Monoclinic CdV2Se4 from first principles

CdV2Se4 was modelled from MgV2Se4 (C2/m) by replacing Mg by Cd.

Method
We optimised the atoms and lattice with plane-wave r2SCAN in VASP, keeping the symmetry. For comparison we relaxed it with PBEsol (GPAW) and the machine-learned potential PET-OMat-S.

Computing times, on virtual CPUs of a shared Intel Xeon server
Method | k-points | One run
r2SCAN (VASP) | 12×7×12 | not given
r2SCAN (GPAW) | 12×7×12 | 19 min on 8 CPUs
PBEsol (GPAW) | 12×7×12 | 7.6 min on 8 CPUs
TM (VASP) | 12×7×12 | not given
HSE06 (VASP) | 7×4×7 | not given
PET-OMat-S | n/a | under 1 s on 1 CPU
PBEsol+DMFT (w2dynamics) | 10×6×10 | not given
One run is the wall time to compute the 7-atom cell from scratch, at fixed geometry with those k-points, plus any analysis of its bands, orbitals and charges, which differs between methods. DMFT's k-points and times are for primitive cells, which can have fewer atoms, and one run covers its bands and all the iterations of its loop.

The density of states is a broadened average over interpolated bands, and can be 20% or more from the value at the Fermi level itself.

Structure
data_CdV2Se4
_symmetry_space_group_name_H-M 'C2/m'
_symmetry_Int_Tables_number 12
_cell_length_a 14.398
_cell_length_b 3.477
_cell_length_c 6.094
_cell_angle_alpha 90
_cell_angle_beta 112.71
_cell_angle_gamma 90
loop_
_atom_site_label
_atom_site_fract_x
_atom_site_fract_y
_atom_site_fract_z
Cd1 0 0 0
V1 0.2542 0 0.3204
Se1 0.1213 0 0.4816
Se2 0.3447 0 0.0019

Properties
Formation energy (eV/atom): r2SCAN gives −0.734, PBEsol gives −0.645, PET-OMat-S gives −0.629
Volume per atom (Å³): r2SCAN gives 20.11, PBEsol gives 19.23, PET-OMat-S gives 20.62
Bulk modulus (GPa): PET-OMat-S gives 51
Density of states at E_F (states/eV per atom): r2SCAN gives 0.47, PBEsol gives 0.46

It has no band gap in r2SCAN, and the states at the Fermi level are mainly V d. Dynamical mean-field theory (PBEsol+DMFT in w2dynamics; U = 4.9 eV and J = 0.64 eV on V d; a static U of 3 eV on Se p) describes the paramagnet at 600 K. Such results depend on U and J, and some true Mott insulators stay metals. The paramagnet is a metal whose quasiparticles are damped, so its mass enhancement is rough. It has a mass enhancement of 2.1 and unscreened d moments of up to 0.9 μB.

Stability
At 0 K, PET-OMat-S finds no imaginary vibration in a supercell of 56 atoms.